Relaxed structures: Ca3Pd2

In Ca3Pd2, one Ca atom in 18 (14-fold site) was replaced by La or Hf. All runs used one cell of 30 atoms, in which the atoms and the lattice relaxed.

Ca3Pd2 (R-3), relaxed in HSE06:
{"group": "R-3", "cell": {"a": 9.003, "c": 17.017}, "sites": [["Ca", "3a", 0, 0, 0], ["Ca", "6c", 0, 0, 0.2037], ["Ca", "18f", 0.0119, 0.2616, 0.5931], ["Pd", "18f", 0.0216, 0.6096, 0.566]]}

La substituting for Ca (14-fold site) in Ca3Pd2 (R-3), 1 in 18, relaxed in r2SCAN:
{"group": "R-3", "cell": {"a": 8.936, "c": 33.875}, "sites": [["Ca", "3b", 0, 0, 0.5], ["Ca", "6c", 0, 0, 0.1042], ["Ca", "6c", 0, 0, 0.3985], ["Ca", "18f", 0.008, 0.7521, 0.704], ["Ca", "18f", 0.0123, 0.7497, 0.2034], ["La", "3a", 0, 0, 0], ["Pd", "18f", 0.0219, 0.412, 0.2173], ["Pd", "18f", 0.0273, 0.4193, 0.7165]]}

La substituting for Ca (14-fold site) in Ca3Pd2 (R-3), 1 in 18, relaxed in PBEsol:
{"group": "R-3", "cell": {"a": 8.834, "c": 33.478}, "sites": [["Ca", "3b", 0, 0, 0.5], ["Ca", "6c", 0, 0, 0.1041], ["Ca", "6c", 0, 0, 0.3985], ["Ca", "18f", 0.0071, 0.7521, 0.7039], ["Ca", "18f", 0.011, 0.7496, 0.2034], ["La", "3a", 0, 0, 0], ["Pd", "18f", 0.0224, 0.412, 0.2172], ["Pd", "18f", 0.0283, 0.4199, 0.7163]]}

La substituting for Ca (14-fold site) in Ca3Pd2 (R-3), 1 in 18, relaxed in HSE06:
{"group": "R-3", "cell": {"a": 9.017, "c": 34.108}, "sites": [["Ca", "3b", 0, 0, 0.5], ["Ca", "6c", 0, 0, 0.1042], ["Ca", "6c", 0, 0, 0.3983], ["Ca", "18f", 0.0088, 0.7524, 0.704], ["Ca", "18f", 0.0122, 0.7499, 0.2035], ["La", "3a", 0, 0, 0], ["Pd", "18f", 0.0225, 0.4123, 0.2171], ["Pd", "18f", 0.0284, 0.4207, 0.7164]]}

Hf substituting for Ca (14-fold site) in Ca3Pd2 (R-3), 1 in 18, relaxed in r2SCAN:
{"group": "R-3", "cell": {"a": 8.902, "c": 33.629}, "sites": [["Ca", "3b", 0, 0, 0.5], ["Ca", "6c", 0, 0, 0.1031], ["Ca", "6c", 0, 0, 0.3977], ["Ca", "18f", 0.0118, 0.2636, 0.204], ["Ca", "18f", 0.0179, 0.2617, 0.7033], ["Hf", "3a", 0, 0, 0], ["Pd", "18f", 0.0235, 0.6115, 0.2176], ["Pd", "18f", 0.05, 0.6044, 0.7133]]}

Hf substituting for Ca (14-fold site) in Ca3Pd2 (R-3), 1 in 18, relaxed in PBEsol:
{"group": "R-3", "cell": {"a": 8.798, "c": 33.247}, "sites": [["Ca", "3b", 0, 0, 0.5], ["Ca", "6c", 0, 0, 0.1033], ["Ca", "6c", 0, 0, 0.3977], ["Ca", "18f", 0.0103, 0.2623, 0.204], ["Ca", "18f", 0.0156, 0.2596, 0.7033], ["Hf", "3a", 0, 0, 0], ["Pd", "18f", 0.0238, 0.6119, 0.2175], ["Pd", "18f", 0.0493, 0.605, 0.7134]]}

Hf substituting for Ca (14-fold site) in Ca3Pd2 (R-3), 1 in 18, relaxed in HSE06:
{"group": "R-3", "cell": {"a": 8.979, "c": 33.861}, "sites": [["Ca", "3b", 0, 0, 0.5], ["Ca", "6c", 0, 0, 0.1031], ["Ca", "6c", 0, 0, 0.3974], ["Ca", "18f", 0.0117, 0.2631, 0.2042], ["Ca", "18f", 0.0186, 0.2618, 0.7034], ["Hf", "3a", 0, 0, 0], ["Pd", "18f", 0.0241, 0.6115, 0.2175], ["Pd", "18f", 0.0518, 0.6042, 0.7131]]}
